Relaxed structures from a DFT study of interstitial Cl in HfSiO4 (I41/amd)

They can include metastable forms and reference structures, such as a clean host or a free molecule. Learned potentials proposed many of the starting structures, and made any amorphous part.

A periodic cell (ClHf16O64Si16, charge +5), relaxed in DD-RSH-CAM:
97
Lattice="6.5812 -6.5812 5.9708 6.5812 6.5812 5.9708 -6.5812 -6.5812 5.9708" pbc="T T T"
O -1.207 -1.89 2.613
O 1.199 -1.759 2.582
Si 0.023 -1.742 3.671
Hf 3.357 1.546 3.848
O 3.256 -2.877 4.133
O 3.242 -0.48 4.147
O -0.1 -0.229 4.308
O 0.045 -2.77 4.884
Hf 0.025 -4.939 5.219
Si 3.233 -1.687 5.214
O -4.531 -5.105 5.602
O 2.127 -4.977 5.648
O 4.583 -4.853 5.643
O -2.089 -4.882 5.67
O 2.111 1.588 5.674
O 4.512 1.573 5.666
O 4.452 -1.7 6.271
O 2.043 -1.623 6.303
Hf 6.491 -1.594 6.547
Si -3.328 -5.035 6.657
Si 3.35 -4.856 6.668
Si 3.311 1.579 6.747
Hf 6.594 4.706 6.686
Hf 0.027 -1.722 6.816
O 6.83 -3.676 7.001
O -0.015 -6.146 7.085
O 6.572 2.734 7.095
O -0.002 -3.748 7.155
O 6.625 0.362 7.162
O 6.281 -6.209 7.494
O 3.588 -6.134 7.741
O -3.685 -3.708 7.662
O -3.294 -6.108 7.837
O 3.208 -3.751 7.822
O 3.328 0.397 7.817
O 3.296 2.786 7.808
Hf 3.234 -8.384 8.174
Hf -3.289 -8.243 8.182
Si -0.052 -4.974 8.187
Si 7.891 -3.629 8.171
Hf 3.286 -1.643 8.217
Si 6.598 1.575 8.228
O -1.214 -8.212 8.567
O 1.202 -8.182 8.571
Cl 5.363 -6.139 8.576
O 5.4 -1.667 8.556
O 7.8 -2.041 8.688
O -1.165 -1.622 8.655
O 1.212 -1.623 8.669
O 5.284 -4.786 9.049
O 1.144 -5.017 9.279
O -1.248 -4.92 9.26
O 7.854 -4.681 9.348
O 5.404 1.636 9.313
O 7.807 1.645 9.29
Si -0.015 -8.202 9.622
Si 6.49 -1.678 9.716
Hf 3.318 1.616 9.703
Hf 9.883 1.665 9.679
Hf 3.067 -4.846 9.79
Si 0.028 -1.615 9.765
O 3.229 -9.431 10.133
O 3.335 -6.997 10.062
O 9.946 -2.879 10.055
O 3.28 -2.839 10.127
O 9.878 -0.456 10.086
O 3.337 -0.445 10.103
O -0.008 -9.41 10.681
O -0.054 -7.013 10.724
O 6.64 -0.449 10.715
O 0.023 -2.889 10.766
O 6.443 -2.872 10.784
O -0.013 -0.445 10.888
Hf 0.029 -11.452 11.042
Si 3.286 -8.191 11.182
Hf -0.022 -4.97 11.196
Si 9.895 -1.688 11.158
Si 3.29 -1.623 11.197
Hf 6.653 -4.876 11.253
O 4.5 -4.926 11.531
O 2.072 -4.917 11.628
O 8.678 -1.698 12.235
O 4.516 -8.211 12.27
O 2.087 -8.12 12.278
O 11.085 -1.705 12.259
O 2.077 -1.632 12.259
O 4.491 -1.608 12.263
Si 3.335 -4.902 12.659
Hf 6.565 -1.636 12.664
O 6.583 -6.17 13.01
O 6.615 -3.752 13.081
O 3.324 -6.103 13.746
O 3.335 -3.719 13.74
Si 6.596 -4.982 14.126
Hf 3.433 -8.076 14.16
O 5.397 -4.982 15.207
O 7.796 -4.974 15.207

A periodic cell (ClHf16O64Si16, charge -1), relaxed in DD-RSH-CAM:
97
Lattice="6.5812 -6.5812 5.9708 6.5812 6.5812 5.9708 -6.5812 -6.5812 5.9708" pbc="T T T"
O -1.203 -1.637 2.664
O 1.203 -1.637 2.674
Si -0.007 -1.64 3.741
Hf 3.32 1.635 3.731
O 3.338 -0.465 4.094
O 3.272 -2.855 4.153
O -0.005 -2.85 4.809
O -0.024 -0.439 4.814
Hf -0.007 -4.933 5.23
Si 3.283 -1.634 5.209
O -4.511 -4.921 5.641
O -2.095 -4.92 5.643
O 2.15 1.224 5.646
O 2.076 -4.894 5.676
O 4.481 -4.949 5.656
O 4.513 1.667 5.652
O 2.081 -1.634 6.287
O 4.494 -1.623 6.263
Si -3.303 -4.922 6.714
Si 3.292 -4.914 6.746
Hf -0.009 -1.613 6.712
Hf 6.569 -1.633 6.722
Si 3.296 1.585 6.718
Hf 6.59 4.933 6.723
O -0.037 -6.11 7.133
O 6.608 -6.139 7.133
O -0.009 -3.707 7.143
O 6.536 -3.732 7.145
O 6.601 0.456 7.129
O 6.592 2.859 7.146
O -3.309 -6.12 7.798
O -3.301 -3.725 7.791
O 3.299 -3.676 7.786
O 3.239 2.841 7.758
O 3.415 -6.025 7.914
O 3.346 0.442 7.851
Hf -3.295 -8.22 8.214
Hf 3.303 -8.135 8.206
Si 0.002 -4.913 8.211
Si 6.585 -4.941 8.216
Hf 3.269 -1.624 8.205
Si 6.577 1.651 8.214
O 5.334 -1.506 8.533
O 1.192 -8.25 8.601
O -1.21 -8.202 8.64
O -1.17 -1.581 8.582
O 1.207 -1.612 8.623
O 7.726 -1.727 8.682
O 5.39 -5.015 9.293
O -1.195 -4.947 9.289
O 1.214 -4.927 9.273
O 7.794 -4.904 9.29
O 7.773 1.642 9.303
O 5.373 1.661 9.289
Si 0.005 -8.227 9.7
Hf 3.309 -4.904 9.728
Si 6.443 -1.672 9.694
Si 0 -1.631 9.694
Hf 9.854 1.649 9.712
Hf 3.272 1.669 9.689
O 10.188 -2.766 10.038
O 3.272 -9.429 10.127
O 3.247 -7.017 10.137
O 3.238 -2.821 10.125
O 3.282 -0.413 10.146
O 9.876 -0.418 10.081
O 5.93 -2.871 10.625
O -0.01 -9.433 10.775
O 0.025 -7.017 10.77
O 0.022 -2.849 10.754
O 6.562 -0.472 10.789
O -0.005 -0.437 10.783
Hf -0.015 -11.517 11.198
Si 3.266 -8.228 11.205
Hf 0.006 -4.925 11.193
Hf 6.537 -4.916 11.187
Si 3.28 -1.623 11.206
Si 9.912 -1.575 11.218
Cl 8.167 -2.981 11.443
O 4.459 -4.985 11.609
O 2.067 -4.911 11.621
O 2.066 -8.236 12.289
O 4.481 -8.225 12.269
O 11.137 -1.693 12.277
O 2.073 -1.643 12.279
O 4.451 -1.567 12.325
O 8.897 -0.999 12.419
Si 3.27 -4.938 12.696
Hf 6.533 -1.595 12.701
O 6.549 -6.124 13.106
O 6.376 -3.725 13.145
O 3.255 -6.137 13.767
O 3.284 -3.728 13.764
Hf 3.303 -8.226 14.206
Si 6.519 -4.931 14.189
O 7.752 -4.923 15.241
O 5.345 -4.965 15.295

A periodic cell (ClHf16O64Si16, charge +2, atomic moments summing to 0.9 μB), relaxed in r2SCAN:
97
Lattice="6.5812 -6.5812 5.9708 6.5812 6.5812 5.9708 -6.5812 -6.5812 5.9708" pbc="T T T"
O 1.193 -1.713 2.634
O -1.237 -1.751 2.664
Si 0.011 -1.656 3.746
Hf 3.341 1.642 3.74
O 3.278 -2.868 4.13
O 3.271 -0.438 4.142
O -0.022 -2.858 4.823
O 0.008 -0.397 4.761
Hf -0.054 -4.932 5.211
Si 3.279 -1.655 5.221
O -4.522 -4.942 5.624
O -2.099 -4.947 5.624
O 1.999 -4.849 5.584
O 4.445 -4.761 5.603
O 4.523 1.629 5.64
O 2.088 1.618 5.657
O 2.065 -1.671 6.309
O 4.501 -1.671 6.296
Si -3.303 -4.939 6.713
Si 3.17 -4.801 6.651
Hf -0.013 -1.641 6.726
Hf 6.577 -1.623 6.703
Si 3.303 1.591 6.714
Hf 6.617 4.76 6.68
O 0.006 -6.141 7.111
O -0.004 -3.704 7.141
O 6.602 -3.707 7.084
O 6.562 0.404 7.117
O 6.597 2.8 7.102
Cl 5.126 -6.268 7.334
O 6.914 -6.125 7.31
O 3.205 -6.212 7.576
O -3.319 -6.15 7.798
O -3.282 -3.713 7.765
O 3.253 -3.741 7.845
O 3.312 0.39 7.801
O 3.251 2.781 7.828
Hf 3.197 -8.388 8.189
Hf -3.293 -8.227 8.213
Si 0.02 -4.933 8.198
Hf 3.281 -1.64 8.219
Si 6.567 1.6 8.206
Si 6.693 -4.724 8.318
O -1.237 -8.212 8.612
O 1.193 -8.22 8.607
O 5.356 -1.662 8.62
O -1.227 -1.625 8.631
O 1.207 -1.601 8.644
O 7.788 -1.648 8.612
O 1.251 -4.973 9.268
O -1.186 -4.94 9.289
O 7.78 1.625 9.269
O 5.346 1.651 9.272
O 5.443 -4.77 9.37
O 7.879 -4.784 9.365
Si -0.025 -8.209 9.68
Si -0.016 -1.614 9.715
Si 6.574 -1.632 9.7
Hf 3.293 1.612 9.707
Hf 9.834 1.633 9.655
Hf 3.288 -4.897 9.778
O 3.32 -7.009 10.035
O 3.252 -9.452 10.107
O 3.282 -2.862 10.135
O 9.852 -2.872 10.058
O 3.279 -0.434 10.122
O 9.886 -0.424 10.184
O 0.001 -9.434 10.744
O -0.013 -7.011 10.769
O 0.033 -2.874 10.761
O 6.577 -2.826 10.808
O 6.565 -0.407 10.767
O -0.053 -0.43 10.858
Hf 0.048 -11.447 11.095
Si 3.291 -8.201 11.164
Hf 0.001 -4.971 11.168
Hf 6.606 -4.903 11.238
Si 9.851 -1.711 11.187
Si 3.286 -1.643 11.203
O 2.077 -4.952 11.602
O 4.499 -4.949 11.618
O 2.068 -8.194 12.241
O 4.504 -8.205 12.25
O 11.045 -1.93 12.267
O 2.063 -1.669 12.272
O 8.627 -1.718 12.265
O 4.491 -1.634 12.283
Si 3.287 -4.95 12.697
Hf 6.557 -1.631 12.665
O 6.574 -6.151 13.09
O 6.57 -3.712 13.108
O 3.278 -6.16 13.781
O 3.278 -3.728 13.764
Hf 3.285 -8.24 14.168
Si 6.562 -4.94 14.164
O 5.362 -4.944 15.261
O 7.78 -4.945 15.255

A periodic cell (ClHf16O64Si16, atomic moments summing to 0.9 μB), relaxed in r2SCAN:
97
Lattice="6.5812 -6.5812 5.9708 6.5812 6.5812 5.9708 -6.5812 -6.5812 5.9708" pbc="T T T"
Cl 2.086 0.38 2.119
O 1.186 -1.919 2.655
O -1.228 -1.67 2.678
Si 0.006 -1.688 3.74
Hf 3.294 1.716 3.849
O 3.33 -2.869 4.155
O 3.433 -0.426 4.168
O 0.058 -0.407 4.749
O 0.003 -2.852 4.867
Hf 0.025 -4.924 5.212
Si 3.336 -1.644 5.231
O -2.017 -4.693 5.52
O -4.437 -4.93 5.631
O 2.082 -4.931 5.637
O 4.5 -4.925 5.633
O 2.08 1.629 5.651
O 4.502 1.66 5.677
O 4.53 -1.676 6.336
O 2.099 -1.632 6.295
Si -3.152 -4.909 6.655
Si 3.29 -4.938 6.723
Hf 0.024 -1.647 6.723
Hf 6.595 -1.649 6.728
Hf 6.566 4.892 6.738
Si 3.281 1.633 6.753
O 0.022 -6.144 7.131
O 6.56 -3.712 7.11
O 6.602 0.408 7.135
O 6.56 2.827 7.099
O 6.354 -6.122 7.179
O 0.001 -3.709 7.17
O -2.528 -6.309 7.311
O 3.267 -6.155 7.8
O -3.21 -3.778 7.835
O 3.268 -3.721 7.793
O 3.297 0.414 7.818
O 3.268 2.858 7.811
Hf -3.212 -8.34 8.195
Hf 3.289 -8.222 8.227
Si -0.03 -4.939 8.225
Si 6.456 -4.859 8.25
Hf 3.304 -1.659 8.225
Si 6.598 1.633 8.203
O -1.18 -8.297 8.623
O 1.23 -8.214 8.631
O 5.381 -1.679 8.642
O -1.209 -1.635 8.646
O 1.227 -1.623 8.634
O 7.814 -1.648 8.651
O 1.184 -4.953 9.307
O -1.231 -4.932 9.336
O 5.254 -4.899 9.322
O 5.376 1.644 9.256
O 7.808 1.64 9.289
O 7.607 -4.59 9.414
Si 0.024 -8.248 9.714
Hf 3.235 -4.943 9.718
Si 0.014 -1.639 9.72
Si 6.591 -1.642 9.727
Hf 9.882 1.631 9.723
Hf 3.309 1.656 9.704
O 3.264 -9.421 10.096
O 3.278 -7.004 10.139
O 3.234 -2.873 10.092
O 9.885 -2.841 10.144
O 9.884 -0.424 10.136
O 3.371 -0.437 10.17
O 0.032 -9.463 10.787
O 0.001 -7.03 10.792
O 0 -2.866 10.79
O 0.024 -0.438 10.825
O 6.559 -0.409 10.789
O 6.568 -2.815 10.854
Hf 0.006 -11.526 11.217
Si 3.3 -8.233 11.203
Hf -0.006 -4.95 11.202
Hf 6.537 -4.903 11.225
Si 3.311 -1.692 11.206
Si 9.876 -1.623 11.222
O 2.057 -4.952 11.632
O 4.488 -4.955 11.635
O 2.095 -8.265 12.299
O 4.523 -8.226 12.276
O 4.53 -1.918 12.258
O 2.087 -1.693 12.282
O 11.091 -1.66 12.295
O 8.654 -1.639 12.284
Si 3.277 -4.982 12.704
Hf 6.583 -1.654 12.699
O 6.581 -6.167 13.105
O 6.618 -3.739 13.126
O 3.285 -6.195 13.778
O 3.284 -3.783 13.803
Hf 3.307 -8.248 14.188
Si 6.596 -4.961 14.198
O 5.376 -4.958 15.276
O 7.807 -4.974 15.281

A periodic cell (ClHf16O64Si16, atomic moments summing to 0.9 μB), relaxed in r2SCAN:
97
Lattice="6.5812 -6.5812 5.9708 6.5812 6.5812 5.9708 -6.5812 -6.5812 5.9708" pbc="T T T"
O 1.159 -1.725 2.615
O -1.372 -2.41 3.139
Hf 3.287 1.632 3.72
Si 0.028 -1.785 3.794
O 3.292 -2.877 4.143
O 3.253 -0.449 4.121
O 0.008 -0.499 4.818
O 0.245 -2.919 4.929
Hf 0.011 -4.961 5.237
Si 3.285 -1.654 5.217
O -4.461 -4.923 5.566
O -2.054 -4.914 5.631
O 2.084 -4.939 5.582
O 2.054 1.613 5.632
O 4.487 1.644 5.628
O 4.528 -4.993 5.699
O 2.097 -1.618 6.324
O 4.513 -1.632 6.281
Hf 6.65 4.934 6.602
Si -3.288 -4.946 6.692
Si 3.248 -4.942 6.709
Hf 0.011 -1.663 6.716
Hf 6.574 -1.59 6.701
Si 3.269 1.62 6.705
O 6.925 -5.962 7.005
O -0.005 -6.163 7.13
O 6.619 -3.608 7.098
O 6.566 0.462 7.112
O 6.586 2.877 7.084
O -0.001 -3.73 7.165
O -3.294 -6.169 7.768
O 3.017 -6.123 7.793
O -3.325 -3.736 7.778
O 3.265 -3.708 7.771
O 3.302 0.415 7.789
O 3.22 2.825 7.796
Hf 3.179 -8.305 8.224
Hf -3.311 -8.242 8.202
Si -0.013 -4.952 8.217
Si 6.658 -4.811 8.17
Hf 3.295 -1.644 8.193
Si 6.579 1.675 8.194
Cl 5.315 -7.022 8.332
O -1.259 -8.221 8.612
O 1.154 -8.22 8.588
O -1.231 -1.651 8.602
O 1.213 -1.622 8.61
O 5.362 -1.622 8.619
O 7.797 -1.622 8.627
O 5.395 -4.709 9.24
O -1.238 -4.956 9.284
O 1.181 -4.914 9.321
O 7.805 -4.914 9.309
O 5.374 1.623 9.289
O 7.808 1.645 9.25
Si -0.045 -8.213 9.687
Hf 3.247 -4.921 9.681
Si -0.012 -1.636 9.668
Si 6.579 -1.645 9.697
Hf 3.282 1.644 9.691
Hf 9.87 1.622 9.696
O 3.019 -9.466 10.133
O 3.242 -7.023 10.109
O 3.276 -2.864 10.095
O 9.84 -2.884 10.083
O 9.885 -0.454 10.124
O 3.297 -0.428 10.106
O 0.014 -2.856 10.744
O -0.018 -9.424 10.755
O -0.016 -6.992 10.758
O 6.591 -2.856 10.786
O -0.016 -0.435 10.77
O 6.585 -0.437 10.783
Hf 0.033 -11.474 11.166
Si 3.244 -8.247 11.184
Hf -0.015 -4.929 11.188
Hf 6.572 -4.943 11.172
Si 9.873 -1.691 11.188
Si 3.312 -1.65 11.168
O 4.497 -4.961 11.565
O 2.07 -4.936 11.6
O 4.499 -8.306 12.221
O 2.094 -1.658 12.246
O 2.063 -8.172 12.298
O 11.09 -1.787 12.252
O 4.511 -1.658 12.255
O 8.647 -1.685 12.265
Si 3.296 -4.95 12.67
Hf 6.566 -1.656 12.667
O 6.543 -6.161 13.08
O 6.559 -3.731 13.085
O 3.301 -3.727 13.744
O 3.312 -6.163 13.756
Hf 3.277 -8.24 14.165
Si 6.557 -4.951 14.162
O 7.778 -4.973 15.235
O 5.351 -4.935 15.256

A periodic cell (ClHf16O64Si16, charge -2, atomic moments summing to 0.7 μB), relaxed in r2SCAN:
97
Lattice="6.5812 -6.5812 5.9708 6.5812 6.5812 5.9708 -6.5812 -6.5812 5.9708" pbc="T T T"
O -1.185 -1.69 2.643
O 1.234 -1.648 2.654
Si 0.014 -1.657 3.729
Hf 3.272 1.62 3.723
O 3.267 -2.872 4.134
O 3.282 -0.448 4.138
O 0.011 -2.871 4.804
O -0.002 -0.44 4.805
Hf -0.075 -4.948 5.24
Si 3.282 -1.663 5.219
O -2.175 -4.831 5.537
O -4.557 -4.926 5.64
O 4.503 -4.849 5.554
O 2.058 1.621 5.633
O 4.489 1.608 5.634
O 2.087 -5.034 5.668
O 2.067 -1.662 6.3
O 4.491 -1.648 6.304
Si 3.364 -4.987 6.706
Si -3.316 -4.939 6.691
Hf -0.001 -1.652 6.714
Hf 6.576 -1.652 6.703
Si 3.275 1.605 6.709
Hf 6.545 4.94 6.732
O -0.563 -6.019 6.971
O 6.588 -6.149 7.129
O 0.001 -3.697 7.103
O 6.575 0.405 7.125
O 6.588 2.845 7.136
O 6.553 -3.72 7.157
O 3.846 -6.165 7.701
O -3.333 -6.169 7.759
O 3.254 -3.751 7.775
O -3.292 -3.737 7.786
O 3.266 0.385 7.783
O 3.308 2.804 7.794
Hf 3.295 -8.257 8.204
Hf -3.291 -8.239 8.19
Cl 1.482 -6.444 8.205
Si -0.042 -4.919 8.204
Si 6.553 -4.942 8.224
Hf 3.276 -1.671 8.219
Si 6.58 1.62 8.204
O -1.212 -8.217 8.633
O -1.226 -1.669 8.624
O 7.797 -1.653 8.61
O 1.206 -1.629 8.649
O 5.359 -1.641 8.621
O 1.203 -8.808 8.706
O -1.265 -4.963 9.306
O 7.796 -4.959 9.274
O 5.376 -4.88 9.341
O 5.355 1.612 9.273
O 7.795 1.625 9.284
O 1.057 -4.399 9.437
Si 0.024 -8.327 9.702
Hf 3.22 -4.937 9.656
Si 6.583 -1.654 9.698
Si -0.023 -1.646 9.718
Hf 9.852 1.626 9.704
Hf 3.26 1.656 9.677
O 3.346 -9.453 10.109
O 3.338 -7.025 10.121
O 9.856 -2.888 10.095
O 3.303 -2.846 10.097
O 9.887 -0.462 10.122
O 3.283 -0.419 10.127
O 0.07 -7.05 10.741
O 6.593 -2.868 10.763
O -0.036 -0.405 10.77
O 6.599 -0.434 10.767
O -0.113 -9.466 10.855
O -0.132 -2.786 10.872
Hf -0.018 -11.525 11.19
Si 3.309 -8.24 11.184
Hf -0.014 -4.888 11.169
Hf 6.543 -4.924 11.19
Si 3.269 -1.651 11.189
Si 9.859 -1.689 11.195
O 2.053 -4.98 11.612
O 4.486 -4.973 11.616
O 2.081 -8.268 12.258
O 4.508 -8.238 12.285
O 2.038 -1.664 12.252
O 4.465 -1.684 12.282
O 8.643 -1.717 12.258
O 11.071 -1.727 12.27
Si 3.273 -4.964 12.682
Hf 6.555 -1.601 12.723
O 6.499 -3.757 13.039
O 6.578 -6.176 13.105
O 3.272 -6.178 13.769
O 3.259 -3.741 13.759
Hf 3.288 -8.25 14.174
Si 6.561 -4.934 14.155
O 7.768 -4.969 15.25
O 5.34 -4.934 15.223
